Relaxed structures: YVAs4

Films of YVAs4 with (100) faces were cut to different thicknesses. Each has the bulk's composition, and bare surfaces. Indices refer to the conventional cell of the ordered crystal (Pmn21). The in-plane lattice was held at the bulk's, and all atoms relaxed.

The (100) surface of YVAs4 (Pmn21), 3.5 Å film, relaxed in LDA (Quantum ESPRESSO):
12
Lattice="7.0734 0 0 0 8.5605 0 0 0 14.7681" pbc="T T F"
As 1.518 3.777 6.256
As 1.579 7.812 6.423
As 4.434 0.56 6.516
As 4.599 4.948 6.503
Y 0.004 1.517 7.134
V 3.553 2.789 7.096
Y 7.069 5.797 7.635
V 3.52 7.069 7.672
As 2.474 0.667 8.265
As 5.495 3.531 8.345
As 2.639 4.84 8.252
As 5.555 8.057 8.512

The (100) surface of YVAs4 (Pmn21), 5.3 Å film, relaxed in LDA (Quantum ESPRESSO):
18
Lattice="7.0734 0 0 0 8.5605 0 0 0 16.5363" pbc="T T F"
As 1.593 4.084 6.247
As 5.251 4.32 6.248
As 4.175 0.466 6.394
Y 6.914 1.628 6.357
As 1.38 7.761 6.564
V 3.478 2.768 6.992
As 1.866 1.198 8.268
As 5.583 3.093 8.268
As 2.832 4.919 8.268
Y 0.063 5.669 8.268
V 3.176 7.598 8.268
As 5.795 8.234 8.268
V 3.478 2.768 9.545
As 1.38 7.761 9.972
As 4.175 0.466 10.142
Y 6.914 1.628 10.179
As 1.593 4.084 10.29
As 5.251 4.32 10.288

The (100) surface of YVAs4 (Pmn21), 7.1 Å film, relaxed in LDA (Quantum ESPRESSO):
24
Lattice="7.0734 0 0 0 8.5605 0 0 0 18.3044" pbc="T T F"
As 1.679 3.963 6.077
As 5.399 4.183 6.222
As 4.263 0.402 6.498
Y 0.002 1.631 6.572
As 1.601 7.806 6.662
V 3.581 2.789 6.91
Y 0.07 5.694 7.931
As 2.921 4.84 8.144
V 3.364 7.415 8.338
As 5.84 8.259 8.281
As 2.25 1.299 8.447
As 5.599 3.084 8.413
As 4.824 5.579 9.858
As 1.474 7.364 9.892
V 3.709 3.134 9.966
As 1.233 3.979 10.023
As 4.152 0.56 10.16
Y 7.003 1.414 10.373
V 3.492 7.069 11.394
As 5.472 3.526 11.643
Y 7.071 5.911 11.732
As 2.81 4.682 11.807
As 1.674 8.463 12.082
As 5.394 8.243 12.228
